Orthorhombic Cs2PbCdBrCl5 from first principles

This crystal was built from Cs2PbHgBr6 (P4/mmm; itself made from CsPbBr3 by substitution) by replacing Hg by Cd, then replacing 83.3% of the Br by Cl in an ordered pattern.

The geometry is from r2SCAN (VASP, 450 eV cutoff) under symmetry constraints. Single-point runs followed with the hybrid HSE06@PBE (GPAW). Values from PBEsol (VASP) follow a separate relaxation.

Computing times, on virtual CPUs of a shared server
Method | k-points | One run
r2SCAN (VASP) | 5×5×3 | not given
PBEsol (VASP) | 5×5×3 | not given
HSE06@PBE (GPAW) | 3×3×1 | 70 s on 2 CPUs
One run is the wall time to compute the 10-atom cell from scratch, at fixed geometry with those k-points, plus any analysis of its bands, orbitals and charges, which differs between methods.

A machine-learned potential finds that this structure, once disturbed, distorts and gains at least 8 meV per atom. Spin-orbit coupling is left out of the properties listed below, though the crystal holds Pb. The formation energy's elemental references include the Br2 molecule.

The crystal is orthorhombic (Pmmm). Its primitive cell in POSCAR format:
Cs2PbCdBrCl5
1.0
5.5295 0 0
0 5.6078 0
0 0 10.8336
Br Cl Cs Cd Pb
1 5 2 1 1
Direct
0.5 0 0.5
0.5 0.5 0.7361
0 0.5 0.5
0.5 0 0
0.5 0.5 0.2639
0 0.5 0
0 0 0.7415
0 0 0.2585
0.5 0.5 0.5
0.5 0.5 0

Cd has 2 Br at 2.80 and 4 Cl at 2.56 to 2.76 Å; Pb has 6 Cl at 2.76 to 2.86 Å.

Band gap (eV): r2SCAN gives 1.66, HSE06@PBE gives 1.99, PBEsol gives 1.01
Formation energy (eV/atom): r2SCAN gives −1.727, PBEsol gives −1.504
Volume per atom (Å³): r2SCAN gives 33.59, PBEsol gives 32.64
Harmonic-mean electron mass (m_e): r2SCAN gives 0.355, PBEsol gives 0.339
Harmonic-mean hole mass (m_e): r2SCAN gives 0.28, PBEsol gives 0.25

In r2SCAN the gap is indirect; the valence edge is mainly Cl p and Pb s.

At 0 K, the machine-learned potential SevenNet-0 finds it unstable, with imaginary vibration at the zone centre (down to 32i cm⁻¹).